Relaxed structures: TiAg

In TiAg, one Ti atom in 16 was replaced by V, Zr or Ta. All runs used one cell of 32 atoms, in which the atoms and the lattice relaxed.

TiAg (P4/nmm), relaxed in HSE12s:
{"group": "P4/nmm", "origin": 2, "cell": {"a": 2.901, "c": 8.234}, "sites": [["Ag", "2c", 0.25, 0.25, 0.3713], ["Ti", "2c", 0.25, 0.25, 0.888]]}

V substituting for Ti in TiAg (P4/nmm), 1 in 16, relaxed in r2SCAN:
{"group": "I4mm", "cell": {"a": 8.181, "c": 16.257}, "sites": [["Ag", "2a", 0, 0, 0.1902], ["Ag", "2a", 0, 0, 0.6872], ["Ag", "4b", 0, 0.5, 0.1883], ["Ag", "8c", 0.25, 0.25, 0.6889], ["Ag", "8d", 0, 0.2471, 0.0608], ["Ag", "8d", 0, 0.2512, 0.5608], ["Ti", "2a", 0, 0, 0.4336], ["Ti", "4b", 0, 0.5, 0.4337], ["Ti", "8c", 0.2471, 0.2471, 0.9339], ["Ti", "8d", 0, 0.2486, 0.8171], ["Ti", "8d", 0, 0.2507, 0.3178], ["V", "2a", 0, 0, 0.9276]]}

V substituting for Ti in TiAg (P4/nmm), 1 in 16, relaxed in PBEsol:
{"group": "I4mm", "cell": {"a": 8.122, "c": 16.001}, "sites": [["Ag", "2a", 0, 0, 0.19], ["Ag", "2a", 0, 0, 0.687], ["Ag", "4b", 0, 0.5, 0.1882], ["Ag", "8c", 0.2499, 0.2499, 0.6888], ["Ag", "8d", 0, 0.2472, 0.061], ["Ag", "8d", 0, 0.2511, 0.5609], ["Ti", "2a", 0, 0, 0.4339], ["Ti", "4b", 0, 0.5, 0.4341], ["Ti", "8c", 0.2473, 0.2473, 0.9344], ["Ti", "8d", 0, 0.2483, 0.8167], ["Ti", "8d", 0, 0.2508, 0.3171], ["V", "2a", 0, 0, 0.9287]]}

V substituting for Ti in TiAg (P4/nmm), 1 in 16, relaxed in HSE06:
{"group": "I4mm", "cell": {"a": 8.197, "c": 16.316}, "sites": [["Ag", "2a", 0, 0, 0.191], ["Ag", "2a", 0, 0, 0.6875], ["Ag", "4b", 0, 0.5, 0.1889], ["Ag", "8c", 0.2499, 0.2499, 0.6895], ["Ag", "8d", 0, 0.2469, 0.0603], ["Ag", "8d", 0, 0.2512, 0.5602], ["Ti", "2a", 0, 0, 0.4322], ["Ti", "4b", 0, 0.5, 0.4324], ["Ti", "8c", 0.2472, 0.2472, 0.9325], ["Ti", "8d", 0, 0.2487, 0.8186], ["Ti", "8d", 0, 0.2508, 0.3193], ["V", "2a", 0, 0, 0.9254]]}

Zr substituting for Ti in TiAg (P4/nmm), 1 in 16, relaxed in r2SCAN:
{"group": "I4mm", "cell": {"a": 8.24, "c": 16.348}, "sites": [["Ag", "2a", 0, 0, 0.1868], ["Ag", "2a", 0, 0, 0.6899], ["Ag", "4b", 0, 0.5, 0.1896], ["Ag", "8c", 0.2498, 0.2498, 0.6887], ["Ag", "8d", 0, 0.2482, 0.5616], ["Ag", "8d", 0, 0.2567, 0.0635], ["Ti", "2a", 0, 0, 0.4319], ["Ti", "4b", 0, 0.5, 0.4318], ["Ti", "8c", 0.2462, 0.2462, 0.4319], ["Ti", "8d", 0, 0.2488, 0.3162], ["Ti", "8d", 0, 0.2529, 0.8158], ["Zr", "2a", 0, 0, 0.9382]]}

Zr substituting for Ti in TiAg (P4/nmm), 1 in 16, relaxed in PBEsol:
{"group": "I4mm", "cell": {"a": 8.177, "c": 16.091}, "sites": [["Ag", "2a", 0, 0, 0.1868], ["Ag", "2a", 0, 0, 0.6898], ["Ag", "4b", 0, 0.5, 0.1894], ["Ag", "8c", 0.2499, 0.2499, 0.6886], ["Ag", "8d", 0, 0.2483, 0.5618], ["Ag", "8d", 0, 0.2561, 0.0635], ["Ti", "2a", 0, 0, 0.4327], ["Ti", "4b", 0, 0.5, 0.4324], ["Ti", "8c", 0.2464, 0.2464, 0.4325], ["Ti", "8d", 0, 0.2487, 0.3158], ["Ti", "8d", 0, 0.2531, 0.8151], ["Zr", "2a", 0, 0, 0.938]]}

Zr substituting for Ti in TiAg (P4/nmm), 1 in 16, relaxed in HSE06:
{"group": "I4mm", "cell": {"a": 8.249, "c": 16.46}, "sites": [["Ag", "2a", 0, 0, 0.1873], ["Ag", "2a", 0, 0, 0.6907], ["Ag", "4b", 0, 0.5, 0.1903], ["Ag", "8c", 0.2497, 0.2497, 0.6893], ["Ag", "8d", 0, 0.2481, 0.5609], ["Ag", "8d", 0, 0.2567, 0.063], ["Ti", "2a", 0, 0, 0.4302], ["Ti", "4b", 0, 0.5, 0.4301], ["Ti", "8c", 0.2462, 0.2462, 0.4302], ["Ti", "8d", 0, 0.2489, 0.3176], ["Ti", "8d", 0, 0.2528, 0.8175], ["Zr", "2a", 0, 0, 0.9375]]}

Ta substituting for Ti in TiAg (P4/nmm), 1 in 16, relaxed in r2SCAN:
{"group": "I4mm", "cell": {"a": 8.218, "c": 16.256}, "sites": [["Ag", "2a", 0, 0, 0.1891], ["Ag", "2a", 0, 0, 0.6878], ["Ag", "4b", 0, 0.5, 0.1886], ["Ag", "8c", 0.25, 0.25, 0.6888], ["Ag", "8d", 0, 0.2501, 0.5611], ["Ag", "8d", 0, 0.2508, 0.0622], ["Ta", "2a", 0, 0, 0.9324], ["Ti", "2a", 0, 0, 0.4333], ["Ti", "4b", 0, 0.5, 0.433], ["Ti", "8c", 0.2499, 0.2499, 0.4333], ["Ti", "8d", 0, 0.2496, 0.3171], ["Ti", "8d", 0, 0.2511, 0.8161]]}

Ta substituting for Ti in TiAg (P4/nmm), 1 in 16, relaxed in PBEsol:
{"group": "I4mm", "cell": {"a": 8.158, "c": 16.009}, "sites": [["Ag", "2a", 0, 0, 0.1888], ["Ag", "2a", 0, 0, 0.6877], ["Ag", "4b", 0, 0.5, 0.1886], ["Ag", "8c", 0.2499, 0.2499, 0.6887], ["Ag", "8d", 0, 0.2501, 0.5612], ["Ag", "8d", 0, 0.2509, 0.0624], ["Ta", "2a", 0, 0, 0.9332], ["Ti", "2a", 0, 0, 0.4337], ["Ti", "4b", 0, 0.5, 0.4334], ["Ti", "8c", 0.2499, 0.2499, 0.4338], ["Ti", "8d", 0, 0.2495, 0.3166], ["Ti", "8d", 0, 0.251, 0.8155]]}

Ta substituting for Ti in TiAg (P4/nmm), 1 in 16, relaxed in HSE06:
{"group": "I4mm", "cell": {"a": 8.237, "c": 16.313}, "sites": [["Ag", "2a", 0, 0, 0.1896], ["Ag", "2a", 0, 0, 0.6885], ["Ag", "4b", 0, 0.5, 0.1892], ["Ag", "8c", 0.2499, 0.2499, 0.6894], ["Ag", "8d", 0, 0.2501, 0.5606], ["Ag", "8d", 0, 0.2508, 0.0616], ["Ta", "2a", 0, 0, 0.9314], ["Ti", "2a", 0, 0, 0.4317], ["Ti", "4b", 0, 0.5, 0.4316], ["Ti", "8c", 0.2495, 0.2495, 0.4317], ["Ti", "8d", 0, 0.2496, 0.3185], ["Ti", "8d", 0, 0.2514, 0.8175]]}

Ta substituting for Ti in TiAg (P4/nmm), 1 in 16, relaxed in HSE12s:
{"group": "I4mm", "cell": {"a": 8.232, "c": 16.382}, "sites": [["Ag", "2a", 0, 0, 0.1896], ["Ag", "2a", 0, 0, 0.6886], ["Ag", "4b", 0, 0.5, 0.1893], ["Ag", "8c", 0.2499, 0.2499, 0.6895], ["Ag", "8d", 0, 0.25, 0.5605], ["Ag", "8d", 0, 0.2509, 0.0616], ["Ta", "2a", 0, 0, 0.931], ["Ti", "2a", 0, 0, 0.4313], ["Ti", "4b", 0, 0.5, 0.4312], ["Ti", "8c", 0.2495, 0.2495, 0.4313], ["Ti", "8d", 0, 0.2496, 0.3188], ["Ti", "8d", 0, 0.2515, 0.8179]]}
